Relaxed structures from a DFT study of In on B's site in BN (P63/mmc)

They can include metastable forms and reference structures, such as a clean host or a free molecule. Learned potentials proposed many of the starting structures, and made any amorphous part.

A periodic cell (B47InN48), relaxed in HSE06:
96
Lattice="3.7508 -6.4965 6.5286 -7.5016 0 6.5286 -5.001 -8.662 0" pbc="T T T"
N -3.566 -8.046 1.555
N 0.002 -1.447 1.629
B -1.301 -0.754 1.643
B -3.695 -9.429 1.66
B -2.431 -7.244 1.681
N -2.495 -5.775 1.664
B -1.252 -5.054 1.692
B -3.746 -4.994 1.689
N -1.248 -3.61 1.736
B -0.001 -2.884 1.675
B -2.501 -2.886 1.843
N -3.743 -3.574 1.878
N -2.526 -1.467 1.856
B -3.76 -12.267 4.785
N -2.503 -11.546 4.752
B -2.504 -10.096 4.842
N 1.245 -5.053 4.752
N -5 -11.55 4.874
B -7.498 -10.107 4.934
B -5.002 -10.103 4.898
N -8.752 -9.384 4.909
N -6.25 -9.384 4.928
N -3.75 -9.383 4.894
N -1.251 -9.384 4.877
B -8.741 -7.944 4.858
B -6.247 -7.941 4.915
B -3.753 -7.938 4.916
B -1.254 -7.939 4.906
N -7.5 -7.219 4.896
N -5 -7.219 4.933
N -2.5 -7.219 4.932
N 0 -7.218 4.882
B -7.498 -5.776 4.889
B -5.001 -5.777 4.932
B -2.503 -5.776 4.938
B -0.01 -5.777 4.854
N -6.252 -5.053 4.922
N -1.251 -5.054 4.917
B -6.25 -3.612 4.912
B -1.252 -3.61 4.918
N -5.001 -2.888 4.938
B -4.993 -1.451 4.882
N -3.751 -5.054 4.956
B -3.749 -3.612 4.952
N -2.499 -2.888 4.957
In -1.208 -13.717 6.945
N -2.706 -14.551 7.924
N -1.253 -12.047 7.997
B -3.818 -13.737 8.128
N -3.758 -12.268 8.114
N -6.254 -12.273 8.173
B -7.493 -11.555 8.174
B -4.998 -11.55 8.161
B -2.515 -11.481 8.159
N -7.484 -10.116 8.194
N -5 -10.103 8.181
B -6.242 -9.387 8.179
B -3.766 -9.358 8.237
N -6.23 -7.942 8.178
N -3.759 -7.923 8.199
B -7.467 -7.22 8.223
B -4.998 -7.211 8.163
B -2.507 -7.217 8.23
N -7.496 -5.776 8.193
N -5.008 -5.771 8.158
N -2.521 -5.778 8.205
B -3.758 -5.061 8.158
B -1.279 -5.053 8.227
B -6.258 -5.05 8.167
N -6.249 -3.613 8.181
N -3.739 -3.628 8.18
B -4.984 -2.915 8.208
N -9.96 -10.158 8.279
N -2.531 -10.054 8.324
B -8.727 -9.398 8.255
B -1.258 -9.369 8.349
N -8.685 -7.952 8.297
N -1.265 -7.933 8.312
B -0.017 -7.22 8.333
N -0.06 -5.776 8.304
B -7.467 -14.458 11.216
N -8.751 -13.715 11.245
B -8.753 -12.231 11.206
B -5.037 -5.794 11.211
N -6.247 -13.715 11.294
B -6.244 -12.267 11.311
N -7.5 -11.545 11.278
B -3.752 -7.949 11.328
N -5.004 -7.222 11.284
N -2.498 -7.222 11.308
N -5.001 -11.549 11.385
B -7.503 -10.097 11.367
B -5.002 -10.106 11.398
N -6.253 -9.383 11.397
N -3.752 -9.383 11.405
B -6.26 -7.944 11.371

A periodic cell (B47InN48, charge -1, net moment 1 μB), relaxed in HSE06:
96
Lattice="3.7508 -6.4965 6.5286 -7.5016 0 6.5286 -5.001 -8.662 0" pbc="T T T"
In -4.701 -7.156 0.678
B -1.293 -0.709 1.622
B -0.011 -2.857 1.696
N 0 -1.419 1.723
B -1.272 -5.04 1.804
N -1.261 -3.59 1.754
B -2.513 -2.859 1.815
N -2.529 -1.439 1.767
B -3.707 -9.389 1.915
N -3.754 -3.552 1.886
N -2.504 -5.761 1.984
N -5.027 -5.608 2.011
B -3.776 -4.986 2.003
B -2.459 -7.247 2.053
N -3.616 -8.027 2.237
B -3.764 -12.258 4.819
N -2.51 -11.538 4.791
B -8.76 -7.923 4.817
N 1.237 -5.039 4.765
N -5.009 -11.537 4.911
B -7.51 -10.089 4.922
B -5.009 -10.091 4.938
B -2.512 -10.093 4.901
N -8.763 -9.366 4.878
N -6.26 -9.369 4.935
N -1.259 -9.373 4.916
B -6.257 -7.923 4.926
B -3.762 -7.927 4.947
N -7.511 -7.203 4.883
N -0.008 -7.205 4.91
B -7.51 -5.76 4.888
B -5.011 -5.764 4.95
B -0.01 -5.761 4.887
N -6.263 -5.036 4.947
B -6.262 -3.595 4.92
B -1.259 -3.595 4.944
N -5.013 -2.869 4.933
B -5.012 -1.427 4.862
N -3.758 -9.376 4.971
B -1.261 -7.927 4.954
N -5.011 -7.204 4.983
N -2.506 -7.204 4.998
B -2.509 -5.761 4.984
N -3.759 -5.037 4.987
N -1.256 -5.038 4.962
B -3.761 -3.594 4.961
N -2.51 -2.871 4.957
N -2.656 -14.51 7.861
B -3.786 -13.721 8.073
N -6.26 -12.253 8.103
N -3.757 -12.251 8.14
B -7.505 -11.536 8.102
B -4.998 -11.536 8.126
N -7.499 -10.095 8.137
N -5.011 -10.085 8.139
B -6.254 -9.367 8.132
N -6.249 -7.921 8.133
N -3.769 -7.906 8.134
B -5.012 -7.191 8.108
N -5.022 -5.752 8.096
N -2.525 -5.757 8.113
B -6.272 -5.031 8.149
B -3.767 -5.04 8.092
B -1.278 -5.035 8.142
N -3.753 -3.603 8.089
B -8.743 -9.377 8.248
B -3.771 -9.344 8.174
N -1.271 -7.913 8.221
B -7.492 -7.202 8.219
B -2.516 -7.196 8.151
B -0.02 -7.197 8.233
N -7.514 -5.757 8.22
N -0.051 -5.756 8.195
N -6.262 -3.593 8.168
B -4.999 -2.887 8.152
B -2.509 -11.488 8.328
N -9.978 -10.129 8.258
N -2.535 -10.042 8.277
B -1.267 -9.35 8.31
N -8.71 -7.933 8.338
N -8.78 -13.703 11.02
B -7.514 -14.42 11.205
N -6.258 -13.698 11.233
B -8.767 -12.254 11.182
B -5.027 -5.766 11.167
B -6.259 -12.256 11.274
N -7.514 -11.537 11.258
B -3.763 -7.927 11.318
N -5.014 -7.206 11.273
N -2.513 -7.202 11.291
N -5.012 -11.535 11.373
B -7.514 -10.094 11.374
B -5.012 -10.092 11.392
N -6.263 -9.371 11.396
N -3.763 -9.368 11.403
B -6.263 -7.927 11.379

A periodic cell (B47InN48, charge -2), relaxed in HSE06:
96
Lattice="3.7508 -6.4965 6.5286 -7.5016 0 6.5286 -5.001 -8.662 0" pbc="T T T"
B -3.717 -9.382 1.62
N -6.379 -7.987 1.634
B 0 -2.879 1.596
N 0.002 -1.442 1.565
B -1.276 -0.716 1.616
N -3.618 -7.989 1.651
N -1.25 -3.617 1.672
B -2.505 -2.897 1.688
N -2.522 -1.469 1.654
B -2.455 -7.253 1.827
B -1.262 -5.061 1.752
N -3.75 -3.602 1.798
N -2.501 -5.775 1.963
B -3.75 -4.998 2.17
N -5.004 -5.532 2.714
B -5 -5.766 4.328
N -5.003 -7.234 4.724
B -3.742 -12.266 4.811
N -2.51 -11.548 4.804
B -6.236 -7.935 4.816
B -3.77 -7.937 4.803
N -6.269 -5.051 4.813
N 1.26 -5.058 4.79
N -3.729 -5.049 4.815
B -4.998 -1.457 4.839
N -4.999 -11.552 4.876
B -7.497 -10.107 4.916
B -5 -10.106 4.876
B -2.507 -10.118 4.851
N -8.753 -9.388 4.877
N -6.251 -9.388 4.902
N -3.754 -9.388 4.865
N -1.252 -9.387 4.886
B -8.753 -7.939 4.852
B -1.258 -7.945 4.881
N -7.505 -7.222 4.854
N -2.5 -7.222 4.857
N 0.001 -7.221 4.873
B -7.496 -5.77 4.865
B -2.503 -5.771 4.88
B 0.009 -5.775 4.876
N -1.238 -5.054 4.939
B -6.256 -3.629 4.87
B -3.742 -3.628 4.893
B -1.245 -3.611 4.923
N -4.999 -2.896 4.866
N -2.494 -2.887 4.948
In -1.242 -13.23 7.235
B -7.494 -11.569 8.133
N -7.485 -10.127 8.147
B -6.241 -9.401 8.145
N -6.235 -7.956 8.118
N -3.755 -7.952 8.076
N -1.265 -7.953 8.145
B -4.999 -7.226 8.067
B -2.509 -7.231 8.094
N -5.011 -5.786 8.061
N -2.519 -5.791 8.083
B -6.259 -5.059 8.095
B -3.763 -5.067 8.07
N -6.251 -3.618 8.102
N -3.743 -3.629 8.081
B -4.989 -2.907 8.119
N -6.246 -12.287 8.176
N -9.974 -10.139 8.171
N -4.996 -10.122 8.19
B -8.733 -9.403 8.196
B -3.753 -9.391 8.171
B -7.476 -7.23 8.195
B -0.014 -7.233 8.19
N -7.505 -5.784 8.172
B -1.277 -5.069 8.179
B -3.792 -13.751 8.337
B -4.987 -11.568 8.278
N -2.513 -10.095 8.313
B -1.255 -9.386 8.27
N -8.694 -7.96 8.285
N -0.055 -5.793 8.263
N -3.748 -12.275 8.477
B -2.504 -11.494 8.688
N -8.751 -13.749 11.059
B -7.505 -14.451 11.185
B -4.995 -5.787 11.177
N -6.26 -13.719 11.327
N -7.494 -11.546 11.34
B -3.752 -7.951 11.319
N -5.003 -7.231 11.266
N -2.497 -7.234 11.269
B -6.26 -12.265 11.359
N -5.007 -11.55 11.431
B -7.505 -10.12 11.386
B -5.005 -10.11 11.421
N -6.254 -9.386 11.396
N -3.755 -9.386 11.419
B -6.254 -7.946 11.363
B -8.753 -12.312 11.56

A periodic cell (B47InN48, charge -4), relaxed in HSE06:
96
Lattice="3.7508 -6.4965 6.5286 -7.5016 0 6.5286 -5.001 -8.662 0" pbc="T T T"
B -1.281 -0.613 1.237
B -3.785 -5.023 1.403
N -0.004 -1.418 1.43
B -0.009 -2.848 1.55
B -3.727 -9.386 1.575
N -2.514 -5.776 1.582
B -1.272 -5.054 1.621
N -3.741 -3.569 1.563
N -1.251 -3.602 1.583
B -2.495 -2.851 1.593
N -2.501 -1.424 1.56
B -2.51 -7.248 1.667
N -3.669 -8.012 1.766
In -5.414 -7.102 2.674
B -5.006 -5.865 4.657
B -3.751 -12.277 4.845
B 0.013 -5.75 4.85
N 1.234 -5.03 4.832
N -5.004 -11.532 4.854
N -2.495 -11.544 4.856
B -2.494 -10.112 4.925
N -1.244 -9.378 4.889
B -1.244 -7.926 4.914
N 0.005 -7.21 4.852
B -2.507 -5.757 4.936
N -3.74 -5.05 4.903
N -1.252 -5.039 4.863
B -6.247 -3.631 4.931
B -3.749 -3.63 4.915
B -1.247 -3.599 4.877
N -4.996 -2.884 4.9
N -2.498 -2.882 4.937
B -5.001 -1.441 4.933
B -7.498 -10.105 5.025
B -4.997 -10.104 5.026
N -8.744 -9.376 5.002
B -8.737 -7.927 5.033
N -2.497 -7.214 5.013
N -6.256 -5.049 5
N -3.74 -9.39 5.057
B -7.484 -5.76 5.054
N -6.25 -9.397 5.158
B -6.225 -7.946 5.249
B -3.751 -7.944 5.185
N -7.491 -7.212 5.165
N -4.98 -7.252 5.387
B 2.456 -5.807 5.379
N 2.224 -5.958 6.871
N -1.25 -12.116 7.595
B -3.652 -13.806 7.755
N -3.734 -12.267 7.776
B -2.481 -11.486 7.755
B -4.957 -11.578 8.017
N -2.515 -10.055 8.035
N -6.233 -12.284 8.122
N -9.973 -10.143 8.112
B -1.249 -9.367 8.112
B 0.004 -7.21 8.103
N 0.005 -5.78 8.061
B -1.223 -5.071 8.141
B -4.988 -2.908 8.147
B -7.48 -11.572 8.175
N -7.486 -10.126 8.195
N -4.989 -10.118 8.152
B -8.74 -9.401 8.172
B -6.236 -9.4 8.208
B -3.753 -9.368 8.16
N -8.724 -7.957 8.181
N -6.244 -7.953 8.25
N -1.255 -7.931 8.196
B -7.494 -7.227 8.213
B -5.002 -7.212 8.247
B -2.498 -7.218 8.24
N -7.508 -5.779 8.208
N -2.494 -5.78 8.229
B -3.747 -5.068 8.23
B -6.259 -5.048 8.213
N -6.255 -3.603 8.155
N -3.736 -3.629 8.185
N -3.754 -7.93 8.265
N -5.006 -5.772 8.25
N -6.247 -9.389 11.34
B -6.244 -12.266 11.446
N -7.49 -11.546 11.372
B -7.495 -10.108 11.37
B -4.991 -10.104 11.402
N -3.742 -9.391 11.403
B -6.229 -7.935 11.35
B -3.758 -7.938 11.395
N -4.991 -7.246 11.351
B -7.514 -14.419 11.483
N -8.74 -13.714 11.51
N -6.237 -13.707 11.469
B -8.744 -12.295 11.476
N -4.996 -11.545 11.479
N -2.493 -7.215 11.45

A periodic cell (B47InN48, charge -3, net moment 1 μB), relaxed in HSE06:
96
Lattice="3.7508 -6.4965 6.5286 -7.5016 0 6.5286 -5.001 -8.662 0" pbc="T T T"
B -1.284 -0.68 1.184
B -3.781 -5.031 1.44
N -0.001 -1.431 1.356
B -3.716 -9.389 1.5
B -0.003 -2.861 1.526
N -2.498 -1.431 1.531
B -2.502 -7.249 1.627
N -2.509 -5.775 1.596
B -1.267 -5.055 1.63
N -3.739 -3.577 1.572
N -1.248 -3.602 1.581
B -2.495 -2.864 1.589
N -3.664 -8.014 1.657
In -5.4 -7.243 2.605
B -4.996 -5.832 4.832
B -3.751 -12.277 4.865
N -5.003 -11.534 4.853
N -2.497 -11.543 4.876
B -2.498 -10.108 4.924
N -1.246 -9.379 4.895
B -1.244 -7.93 4.925
N 0.005 -7.211 4.885
B -2.5 -5.761 4.948
B 0.016 -5.754 4.873
N -3.74 -5.05 4.942
N -1.249 -5.043 4.867
N 1.24 -5.034 4.895
B -6.249 -3.625 4.916
B -3.747 -3.62 4.919
B -1.248 -3.6 4.872
N -4.998 -2.887 4.902
N -2.499 -2.88 4.922
B -5.003 -1.441 4.929
B -7.496 -10.101 5.002
B -5.001 -10.103 5.006
N -8.747 -9.379 4.982
N -3.745 -9.383 5.043
B -8.742 -7.93 5.018
N -2.497 -7.213 5.021
B -7.491 -5.77 5.032
N -6.253 -5.054 4.992
N -6.25 -9.392 5.129
N -7.498 -7.214 5.148
B -6.229 -7.939 5.17
B -3.748 -7.941 5.182
N -4.978 -7.235 5.382
B 2.48 -5.788 5.423
N -2.739 -14.579 6.976
B -3.756 -13.759 7.641
N -3.751 -12.263 7.745
N -1.254 -12.138 7.699
B -2.478 -11.492 7.783
B -4.972 -11.563 8.013
N -2.514 -10.06 8.04
N -0.006 -5.771 8.03
N -6.237 -12.275 8.119
N -9.969 -10.144 8.079
B -1.246 -9.37 8.118
B 0.005 -7.211 8.086
B -1.238 -5.057 8.144
N -6.251 -3.604 8.15
B -4.985 -2.906 8.139
B -7.485 -11.56 8.177
N -7.484 -10.118 8.193
N -4.989 -10.111 8.153
B -8.738 -9.394 8.156
B -6.236 -9.391 8.212
B -3.749 -9.365 8.163
N -8.718 -7.951 8.167
N -1.248 -7.928 8.193
B -7.488 -7.224 8.215
B -2.495 -7.214 8.243
N -7.503 -5.775 8.215
N -2.494 -5.774 8.24
B -3.747 -5.062 8.243
B -6.255 -5.047 8.219
N -3.734 -3.624 8.194
N -6.238 -7.946 8.26
N -3.748 -7.928 8.271
B -4.996 -7.209 8.263
N -5.003 -5.769 8.261
N -6.248 -9.388 11.35
B -6.247 -12.269 11.439
N -7.493 -11.547 11.38
B -7.497 -10.108 11.377
B -4.994 -10.107 11.393
N -3.744 -9.391 11.39
B -6.231 -7.934 11.388
B -3.758 -7.938 11.419
N -4.993 -7.239 11.431
B -7.514 -14.421 11.5
N -8.739 -13.709 11.542
N -6.24 -13.71 11.463
B -8.746 -12.291 11.477
N -4.995 -11.549 11.457
N -2.495 -7.216 11.459

A periodic cell (B47InN48, charge +2, net moment 2 μB), relaxed in DD-RSH-CAM:
96
Lattice="3.7508 -6.4965 6.5286 -7.5016 0 6.5286 -5.001 -8.662 0" pbc="T T T"
B -2.424 -7.205 1.513
N -2.491 -5.773 1.496
B -3.711 -5.009 1.48
B -1.235 -5.048 1.541
N -3.747 -3.589 1.489
N -1.249 -3.612 1.532
B -2.493 -2.887 1.496
B 0.003 -2.904 1.535
N -2.514 -1.456 1.471
N 0.001 -1.456 1.484
B -1.269 -0.764 1.462
N -6.376 -8.003 1.584
N -3.592 -8.037 1.699
N -5.011 -5.602 1.658
In -5.052 -7.231 2.93
B -3.748 -12.274 4.892
N -2.498 -11.55 4.892
N -5.001 -11.548 4.926
B -2.487 -10.116 4.934
N -8.753 -9.383 4.92
N -1.247 -9.385 4.899
B -8.767 -7.945 4.939
B -1.234 -7.946 4.927
N 0.002 -7.219 4.872
B 0.003 -5.775 4.884
N -1.251 -5.052 4.92
N 1.25 -5.052 4.867
B -6.255 -3.593 4.934
B -1.251 -3.609 4.925
N -5.001 -2.886 4.916
N -2.501 -2.886 4.929
B -5.005 -1.441 4.89
B -7.514 -10.112 4.957
B -5 -10.119 5.009
N -6.254 -9.386 5.033
N -3.747 -9.387 5.019
N -7.506 -7.218 5.024
N -2.495 -7.219 5.015
B -7.513 -5.767 4.998
B -2.489 -5.768 5.004
N -6.252 -5.048 5.018
N -3.749 -5.048 5.028
B -3.751 -3.595 4.956
B -6.301 -7.967 5.135
B -3.701 -7.968 5.122
N -5.001 -7.217 5.062
B -5.001 -5.718 5.128
B -3.815 -13.704 8.015
N -3.772 -12.261 8.039
B -2.559 -11.492 8.032
B -11.227 -9.464 8.034
B -0.014 -7.218 8.042
N -0.037 -5.772 8.04
N -6.262 -12.269 8.133
B -5.024 -11.539 8.104
N -9.981 -10.138 8.071
N -7.499 -10.109 8.146
N -5.01 -10.1 8.138
N -2.522 -10.072 8.06
B -8.734 -9.397 8.104
B -3.774 -9.361 8.123
B -1.257 -9.366 8.057
N -8.717 -7.945 8.078
N -6.244 -7.938 8.148
N -3.759 -7.928 8.141
N -1.258 -7.935 8.089
B -7.477 -7.212 8.129
B -2.508 -7.211 8.135
N -7.499 -5.775 8.126
B -6.252 -5.053 8.149
B -1.278 -5.047 8.111
N -6.252 -3.615 8.121
B -4.993 -2.917 8.123
B -7.507 -11.553 8.153
B -6.254 -9.382 8.155
B -5.002 -7.209 8.173
N -5.008 -5.772 8.161
N -2.513 -5.775 8.152
B -3.756 -5.057 8.171
N -3.749 -3.62 8.16
B -7.506 -14.437 11.383
N -8.751 -13.715 11.368
N -6.252 -13.716 11.42
B -8.748 -12.276 11.386
B -6.252 -12.272 11.409
N -7.499 -11.55 11.395
N -4.998 -11.55 11.435
B -7.495 -10.108 11.393
B -5 -10.103 11.401
N -6.248 -9.385 11.379
N -3.75 -9.382 11.403
B -6.247 -7.941 11.378
B -3.752 -7.937 11.383
N -5 -7.217 11.373
N -2.5 -7.217 11.394
B -4.999 -5.774 11.375

A periodic cell (B47InN48, charge +1, net moment 1 μB), relaxed in DD-RSH-CAM:
96
Lattice="3.7508 -6.4965 6.5286 -7.5016 0 6.5286 -5.001 -8.662 0" pbc="T T T"
N -5.003 -5.557 1.615
N 0.005 -1.431 1.639
B -3.699 -9.408 1.699
N -3.59 -8.001 1.674
B -1.224 -5.045 1.713
N -1.241 -3.604 1.697
B -2.489 -2.885 1.748
B 0.008 -2.873 1.658
B -1.292 -0.742 1.664
B -2.418 -7.246 1.75
N -2.47 -5.775 1.766
B -3.678 -5.011 1.802
N -3.741 -3.593 1.777
N -2.527 -1.467 1.76
B -3.763 -12.266 4.8
N -2.503 -11.545 4.79
B -2.505 -10.091 4.85
B -8.737 -7.947 4.848
N 1.245 -5.052 4.774
N -5.001 -11.55 4.874
B -7.497 -10.108 4.907
B -5.002 -10.103 4.891
N -8.751 -9.385 4.881
N -6.25 -9.385 4.908
N -3.751 -9.382 4.891
N -1.251 -9.382 4.877
B -6.247 -7.942 4.905
B -3.754 -7.937 4.906
B -1.255 -7.937 4.893
N -7.5 -7.219 4.887
N -5.001 -7.218 4.924
N -2.501 -7.218 4.916
N -0.001 -7.218 4.872
B -7.499 -5.778 4.883
B -5.002 -5.778 4.923
B -2.503 -5.777 4.919
B -0.014 -5.778 4.851
N -6.252 -5.053 4.898
N -3.752 -5.054 4.923
N -1.252 -5.054 4.903
B -6.25 -3.611 4.889
B -3.748 -3.611 4.922
B -1.253 -3.611 4.902
N -5 -2.888 4.899
N -2.5 -2.889 4.923
B -4.99 -1.452 4.857
In -1.195 -13.754 6.963
N -2.672 -14.506 8.052
B -3.828 -13.745 8.199
N -6.265 -12.279 8.188
N -3.78 -12.276 8.228
B -7.502 -11.554 8.176
B -5.024 -11.55 8.199
N -7.486 -10.116 8.185
N -5.007 -10.108 8.177
B -8.724 -9.396 8.236
B -6.248 -9.385 8.171
B -3.777 -9.365 8.189
N -1.268 -7.953 8.237
N -6.23 -7.942 8.168
N -3.759 -7.933 8.166
B -7.463 -7.217 8.214
B -4.999 -7.213 8.153
B -2.511 -7.224 8.192
N -7.486 -5.772 8.197
N -5.006 -5.772 8.162
N -2.525 -5.785 8.197
B -3.76 -5.059 8.16
B -1.287 -5.06 8.219
B -6.25 -5.043 8.168
N -6.247 -3.605 8.177
N -3.746 -3.623 8.185
B -4.988 -2.902 8.198
B -2.581 -11.5 8.278
N -9.966 -10.138 8.254
N -2.529 -10.079 8.252
B -1.259 -9.38 8.269
N -8.682 -7.951 8.278
B -0.023 -7.231 8.264
N -0.066 -5.79 8.272
B -7.459 -14.46 11.22
B -8.754 -12.223 11.236
B -5.045 -5.796 11.228
N -8.751 -13.713 11.308
N -6.246 -13.715 11.307
B -6.241 -12.266 11.323
N -7.5 -11.545 11.316
B -3.752 -7.951 11.319
N -5.003 -7.22 11.297
N -2.498 -7.221 11.307
N -5.002 -11.549 11.387
B -7.503 -10.092 11.371
B -5.002 -10.105 11.388
N -6.252 -9.382 11.389
N -3.752 -9.383 11.385
B -6.262 -7.944 11.365

A periodic cell (B47InN48), relaxed in DD-RSH-CAM:
96
Lattice="3.7508 -6.4965 6.5286 -7.5016 0 6.5286 -5.001 -8.662 0" pbc="T T T"
N -3.559 -8.05 1.594
N 0.003 -1.449 1.638
B -3.691 -9.433 1.672
B -2.426 -7.245 1.688
N -2.494 -5.775 1.665
B -1.251 -5.055 1.688
B -3.744 -4.989 1.693
N -1.247 -3.611 1.724
B 0.001 -2.885 1.676
B -1.303 -0.758 1.655
N -3.744 -3.567 1.843
B -2.501 -2.886 1.815
N -2.532 -1.469 1.828
B -3.76 -12.267 4.796
N -2.502 -11.547 4.771
B -2.505 -10.095 4.841
N 1.246 -5.053 4.773
N -5 -11.55 4.87
B -7.497 -10.107 4.914
B -5.002 -10.103 4.888
N -8.751 -9.384 4.895
N -6.25 -9.384 4.913
N -3.751 -9.383 4.886
N -1.251 -9.383 4.869
B -8.74 -7.944 4.853
B -6.247 -7.94 4.903
B -3.754 -7.938 4.902
B -1.255 -7.938 4.889
N -7.5 -7.218 4.888
N -5.001 -7.218 4.922
N -2.501 -7.218 4.915
N -0.001 -7.218 4.873
B -7.498 -5.776 4.881
B -5.001 -5.777 4.917
B -2.503 -5.776 4.918
B -0.011 -5.778 4.851
N -6.252 -5.053 4.909
N -3.751 -5.053 4.936
N -1.251 -5.053 4.904
B -6.25 -3.612 4.896
B -3.749 -3.612 4.929
B -1.252 -3.61 4.903
N -5.001 -2.888 4.917
N -2.499 -2.888 4.934
B -4.992 -1.451 4.87
In -1.21 -13.721 7.007
N -2.705 -14.551 7.976
N -1.253 -12.046 8.04
B -3.82 -13.737 8.146
N -3.759 -12.267 8.129
N -6.254 -12.272 8.183
B -7.493 -11.556 8.182
B -4.998 -11.55 8.169
B -2.516 -11.479 8.171
N -7.481 -10.118 8.195
N -5.002 -10.103 8.186
B -8.722 -9.401 8.246
B -6.24 -9.386 8.184
B -3.768 -9.357 8.234
N -6.231 -7.942 8.184
N -3.761 -7.923 8.205
B -7.467 -7.22 8.219
B -5 -7.21 8.175
B -2.513 -7.214 8.23
N -7.494 -5.776 8.196
N -5.007 -5.771 8.174
N -2.522 -5.775 8.214
B -6.256 -5.051 8.177
B -3.759 -5.059 8.172
B -1.28 -5.051 8.23
N -6.247 -3.615 8.188
N -3.74 -3.627 8.19
B -4.984 -2.915 8.21
N -9.956 -10.159 8.267
N -2.531 -10.05 8.303
B -1.26 -9.364 8.325
N -8.682 -7.955 8.279
N -1.271 -7.929 8.293
B -0.022 -7.221 8.315
N -0.064 -5.777 8.292
B -7.466 -14.458 11.233
B -8.754 -12.231 11.228
B -5.038 -5.795 11.235
N -8.751 -13.715 11.289
N -6.248 -13.715 11.31
B -6.244 -12.267 11.32
N -7.501 -11.546 11.296
B -3.752 -7.95 11.332
N -5.003 -7.221 11.302
N -2.498 -7.222 11.319
N -5.002 -11.549 11.382
B -7.503 -10.097 11.364
B -5.002 -10.106 11.389
N -6.253 -9.384 11.388
N -3.752 -9.383 11.396
B -6.26 -7.944 11.368

A periodic cell (B47InN48, charge -1, net moment 1 μB), relaxed in DD-RSH-CAM:
96
Lattice="3.7508 -6.4965 6.5286 -7.5016 0 6.5286 -5.001 -8.662 0" pbc="T T T"
In -4.726 -7.151 0.71
B -0.009 -2.859 1.705
N 0 -1.423 1.737
B -1.298 -0.718 1.656
B -1.27 -5.04 1.795
N -1.259 -3.592 1.752
B -2.512 -2.861 1.805
N -2.538 -1.443 1.767
B -3.702 -9.397 1.913
N -3.755 -3.547 1.864
B -2.45 -7.247 2.031
N -2.503 -5.761 1.959
N -5.024 -5.592 2.007
B -3.772 -4.979 1.982
N -3.597 -8.034 2.207
B -3.763 -12.258 4.819
N -2.509 -11.538 4.79
B -8.759 -7.924 4.819
N 1.238 -5.04 4.773
N -5.008 -11.537 4.907
B -7.509 -10.089 4.915
B -5.009 -10.091 4.929
B -2.512 -10.093 4.889
N -8.763 -9.367 4.874
N -6.26 -9.369 4.929
N -1.259 -9.373 4.9
B -6.256 -7.923 4.918
B -3.763 -7.926 4.929
B -1.261 -7.927 4.935
N -7.512 -7.203 4.881
N -0.008 -7.205 4.899
B -7.51 -5.761 4.883
B -5.011 -5.765 4.933
B -0.011 -5.761 4.881
N -6.263 -5.036 4.935
N -1.257 -5.038 4.948
B -6.262 -3.595 4.908
B -3.761 -3.595 4.947
B -1.259 -3.595 4.934
N -5.012 -2.87 4.92
N -2.509 -2.872 4.946
B -5.011 -1.428 4.856
N -3.758 -9.376 4.955
N -5.011 -7.204 4.969
N -2.506 -7.204 4.978
B -2.51 -5.762 4.965
N -3.759 -5.037 4.971
N -2.667 -14.514 7.946
B -3.795 -13.719 8.115
N -6.26 -12.253 8.118
B -7.503 -11.538 8.115
B -4.998 -11.535 8.141
N -7.493 -10.097 8.147
N -5.01 -10.085 8.147
B -6.251 -9.367 8.142
N -6.249 -7.922 8.143
N -3.772 -7.905 8.14
B -5.014 -7.191 8.117
N -5.021 -5.752 8.109
N -2.528 -5.754 8.121
B -3.769 -5.038 8.106
N -3.752 -3.602 8.104
N -3.759 -12.248 8.166
B -3.771 -9.343 8.177
N -1.28 -7.91 8.218
B -7.489 -7.201 8.222
B -2.522 -7.192 8.154
B -0.028 -7.199 8.236
N -7.511 -5.757 8.224
N -0.058 -5.758 8.207
B -6.27 -5.032 8.159
B -1.281 -5.035 8.152
N -6.26 -3.595 8.179
B -4.998 -2.889 8.165
B -2.509 -11.482 8.335
N -9.971 -10.132 8.263
N -2.535 -10.038 8.271
B -8.736 -9.381 8.251
B -1.268 -9.346 8.299
N -8.703 -7.937 8.331
N -8.779 -13.702 11.029
B -7.512 -14.421 11.208
N -6.258 -13.699 11.242
B -8.767 -12.252 11.183
B -5.026 -5.766 11.174
B -6.258 -12.257 11.278
N -7.513 -11.537 11.26
B -3.762 -7.927 11.317
N -5.013 -7.205 11.28
N -2.512 -7.202 11.291
N -5.012 -11.535 11.371
B -7.513 -10.093 11.365
B -5.011 -10.092 11.386
N -6.262 -9.371 11.388
N -3.762 -9.367 11.395
B -6.263 -7.927 11.374
